Relaxed structures: MgGeN2

The amount of Bi in MgGeN2 was varied, by putting it in place of one Mg atom in cells of 32 and 16 atoms. In each cell the atoms and the lattice relaxed.

MgGeN2 (Pna21), relaxed in HISS:
{"group": "Pna2_1", "cell": {"a": 5.463, "b": 6.566, "c": 5.133}, "sites": [["Ge", "4a", 0.0735, 0.3741, 0.4922], ["Mg", "4a", 0.0846, 0.8766, 0.5003], ["N", "4a", 0.0593, 0.3947, 0.1339], ["N", "4a", 0.1016, 0.8546, 0.0923]]}

Bi substituting for Mg in MgGeN2 (Pna21), 12.5% Bi, spin-polarized, relaxed in r2SCAN:
32
Lattice="5.5383 0.0142 5.2575 -5.5416 -0.0086 5.2608 -0.0154 -6.7086 5.2556" pbc="T T T"
Mg -0.533 -0.863 2.791
N -0.442 -3.859 4.418
N 2.177 -2.405 4.752
N -0.528 -0.968 4.897
Ge 0.41 -2.498 5.315
Ge 3.141 -0.888 5.28
Ge -2.359 -0.826 5.298
Bi 0.221 -5.905 5.398
N -5.23 -2.598 7.148
N 3.102 -0.733 7.143
N 0.346 -2.711 7.179
N -2.478 -0.692 7.169
N -2.218 -4.275 7.381
N 3.306 -4.329 7.372
N 0.523 -5.767 7.731
Mg -0.47 -0.85 7.758
Ge -3.127 -5.859 7.871
Mg -3.264 -2.505 7.887
Mg 2.295 -2.531 7.891
Ge 2.386 -5.861 7.982
Ge -0.449 -4.172 8.019
N -2.739 -5.975 9.656
N 2.47 -6.005 9.839
N -0.69 -1.19 9.832
N -0.315 -4.058 9.87
N 2.203 -2.339 10.008
Mg 0.466 -5.873 10.471
Mg -2.29 -4.178 10.515
Mg 3.22 -4.152 10.525
Ge 0.41 -2.516 10.539
N 0.571 -5.711 12.657
Ge -0.414 -4.154 13.104

Bi substituting for Mg in MgGeN2 (Pna21), 12.5% Bi, spin-polarized, relaxed in PBEsol:
32
Lattice="5.5381 0.0156 5.2609 -5.5399 -0.0116 5.2625 -0.0173 -6.7249 5.2592" pbc="T T T"
Mg -0.528 -0.866 2.788
N -0.437 -3.878 4.427
N 2.179 -2.407 4.756
N -0.533 -0.966 4.894
Ge 0.408 -2.503 5.318
Ge 3.142 -0.885 5.285
Ge -2.368 -0.829 5.302
Bi 0.236 -5.933 5.391
N 0.345 -2.713 7.186
N -5.228 -2.609 7.153
N -2.475 -0.699 7.177
N 3.103 -0.734 7.153
N -2.222 -4.286 7.383
N 3.304 -4.336 7.378
N 0.521 -5.783 7.721
Mg -0.465 -0.852 7.764
Ge -3.129 -5.872 7.873
Mg -3.26 -2.512 7.895
Mg 2.298 -2.537 7.896
Ge 2.386 -5.873 7.985
Ge -0.449 -4.185 8.017
N -2.764 -5.982 9.673
N 2.467 -6.015 9.848
N -0.689 -1.198 9.833
N -0.313 -4.075 9.875
N 2.208 -2.35 10.012
Mg 0.461 -5.89 10.482
Mg -2.291 -4.181 10.523
Mg 3.219 -4.163 10.531
Ge 0.413 -2.525 10.545
N 0.567 -5.73 12.663
Ge -0.412 -4.168 13.112

Bi substituting for Mg in MgGeN2 (Pna21), 12.5% Bi, spin-polarized, relaxed in r2SCAN+rVV10:
32
Lattice="5.5254 0.0149 5.2466 -5.5278 -0.0087 5.249 -0.0155 -6.6971 5.2438" pbc="T T T"
Mg -0.531 -0.862 2.787
N -0.441 -3.854 4.408
N 2.174 -2.402 4.739
N -0.525 -0.966 4.889
Ge 0.41 -2.496 5.304
Ge 3.135 -0.887 5.268
Ge -2.354 -0.824 5.287
Bi 0.222 -5.895 5.388
N -5.217 -2.591 7.133
N 3.096 -0.733 7.128
N 0.347 -2.707 7.166
N -2.472 -0.692 7.155
N -2.215 -4.266 7.363
N 3.296 -4.32 7.355
N 0.519 -5.759 7.719
Mg -0.466 -0.847 7.737
Ge -3.12 -5.849 7.851
Mg -3.255 -2.5 7.87
Mg 2.292 -2.527 7.874
Ge 2.379 -5.85 7.966
Ge -0.45 -4.165 8.003
N -2.732 -5.963 9.635
N 2.465 -5.993 9.82
N -0.686 -1.186 9.805
N -0.315 -4.051 9.852
N 2.201 -2.335 9.985
Mg 0.464 -5.863 10.447
Mg -2.287 -4.17 10.492
Mg 3.21 -4.144 10.502
Ge 0.411 -2.51 10.516
N 0.568 -5.702 12.628
Ge -0.413 -4.147 13.073

Bi substituting for Mg in MgGeN2 (Pna21), 12.5% Bi, spin-polarized, relaxed in HSE06:
32
Lattice="5.5321 0.0138 5.2479 -5.5346 -0.0086 5.2504 -0.0149 -6.7004 5.2458" pbc="T T T"
Mg -0.53 -0.862 2.783
N -0.436 -3.857 4.412
N 2.173 -2.399 4.747
N -0.53 -0.968 4.887
Ge 0.408 -2.494 5.305
Ge 3.137 -0.887 5.27
Ge -2.356 -0.823 5.287
Bi 0.22 -5.9 5.382
N -5.222 -2.6 7.132
N 3.098 -0.728 7.128
N 0.344 -2.709 7.164
N -2.474 -0.689 7.154
N -2.212 -4.274 7.368
N 3.306 -4.326 7.363
N 0.527 -5.756 7.699
Mg -0.47 -0.851 7.749
Ge -3.123 -5.851 7.857
Mg -3.258 -2.502 7.872
Mg 2.293 -2.527 7.875
Ge 2.383 -5.853 7.965
Ge -0.446 -4.17 8.001
N -2.746 -5.967 9.642
N 2.467 -6 9.818
N -0.31 -4.055 9.847
N -0.688 -1.189 9.823
N 2.2 -2.332 9.993
Mg 0.465 -5.867 10.457
Mg -2.284 -4.172 10.494
Mg 3.216 -4.145 10.503
Ge 0.411 -2.515 10.519
N 0.572 -5.702 12.643
Ge -0.413 -4.15 13.081

Bi substituting for Mg in MgGeN2 (Pna21), 12.5% Bi, spin-polarized, relaxed in HISS:
32
Lattice="5.5028 0.0134 5.2169 -5.5047 -0.0066 5.2188 -0.0131 -6.6697 5.2135" pbc="T T T"
Mg -0.525 -0.855 2.766
N -0.431 -3.836 4.386
N 2.157 -2.386 4.724
N -0.524 -0.971 4.864
Ge 3.118 -0.886 5.236
Bi 0.209 -5.866 5.345
Ge 0.407 -2.485 5.275
Ge -2.337 -0.817 5.254
N 0.341 -2.703 7.118
N -5.197 -2.593 7.085
N -2.465 -0.677 7.105
N 3.08 -0.717 7.079
N -2.193 -4.261 7.328
N 3.293 -4.313 7.324
N 0.529 -5.721 7.645
Mg -0.467 -0.847 7.704
Ge -3.103 -5.824 7.812
Mg -3.238 -2.49 7.821
Mg 2.284 -2.514 7.826
Ge 2.37 -5.826 7.915
Ge -0.441 -4.151 7.954
N -2.716 -5.95 9.578
N 2.457 -5.981 9.752
N -0.302 -4.03 9.784
N -0.686 -1.184 9.774
N 2.183 -2.309 9.939
Mg 0.464 -5.84 10.396
Mg -2.27 -4.157 10.428
Mg 3.193 -4.123 10.438
Ge 0.407 -2.501 10.456
N 0.575 -5.666 12.579
Ge -0.411 -4.128 13.006

Bi substituting for Mg in MgGeN2 (Pna21), 25% Bi, relaxed in r2SCAN:
16
Lattice="0.0266 -0.0463 -5.3198 -5.6228 -0.01 0.0283 0.0123 6.8029 0.0596" pbc="T T T"
Mg -2.341 2.544 -5.276
Ge -5.212 4.183 -5.188
N -2.469 6.068 -3.401
N -5.259 4.089 -3.312
N -2.199 2.444 -3.16
Ge -3.14 0.864 -2.694
Ge -0.417 2.591 -2.558
Mg -3.282 4.245 -2.611
Mg -0.508 5.91 -2.578
N -5.047 0.955 -2.527
N -2.795 0.692 -0.848
N -0.433 2.785 -0.687
N -0.729 5.515 -0.573
N -3.47 4.388 -0.469
Bi -4.999 0.887 -0.038
Ge -2.399 5.865 0.051

Bi substituting for Mg in MgGeN2 (Pna21), 25% Bi, relaxed in PBEsol:
16
Lattice="0.0295 -0.0361 -5.3261 -5.6263 -0.0156 0.0314 0.019 6.8059 0.0465" pbc="T T T"
Mg -2.333 2.562 -5.287
Ge -5.2 4.188 -5.195
N -2.462 6.067 -3.402
N -5.255 4.094 -3.318
N -2.205 2.445 -3.172
Ge -3.142 0.864 -2.694
N -5.053 0.941 -2.558
Ge -0.412 2.59 -2.58
Mg -3.276 4.245 -2.617
Mg -0.499 5.91 -2.592
N -2.801 0.707 -0.835
N -0.428 2.792 -0.701
N -0.707 5.549 -0.564
N -3.459 4.388 -0.478
Bi -5.024 0.859 -0.051
Ge -2.399 5.872 0.052

Bi substituting for Mg in MgGeN2 (Pna21), 25% Bi, relaxed in r2SCAN+rVV10:
16
Lattice="0.0258 -0.048 -5.3073 -5.6102 -0.01 0.0275 0.0123 6.7862 0.0616" pbc="T T T"
Mg -2.341 2.537 -5.264
Ge -5.201 4.169 -5.175
N -2.464 6.052 -3.391
N -5.247 4.08 -3.302
N -2.195 2.44 -3.154
Ge -3.134 0.862 -2.688
Mg -3.273 4.235 -2.604
Mg -0.504 5.896 -2.574
N -5.038 0.951 -2.52
Ge -0.417 2.584 -2.549
N -2.786 0.693 -0.846
N -0.435 2.774 -0.681
N -0.728 5.5 -0.575
N -3.463 4.376 -0.47
Bi -4.987 0.881 -0.031
Ge -2.394 5.85 0.051

Bi substituting for Mg in MgGeN2 (Pna21), 25% Bi, relaxed in HSE06:
16
Lattice="0.026 -0.0446 -5.3141 -5.6097 -0.0111 0.0277 0.0136 6.7971 0.0573" pbc="T T T"
Mg -2.333 2.545 -5.271
Ge -5.2 4.178 -5.183
N -2.466 6.068 -3.401
N -5.249 4.083 -3.311
N -2.189 2.437 -3.155
Ge -3.133 0.863 -2.692
Ge -0.412 2.587 -2.558
Mg -3.273 4.242 -2.608
Mg -0.506 5.904 -2.571
N -5.031 0.957 -2.531
N -2.803 0.691 -0.846
N -0.421 2.777 -0.69
N -0.725 5.51 -0.566
N -3.462 4.389 -0.465
Bi -4.994 0.889 -0.054
Ge -2.392 5.863 0.049
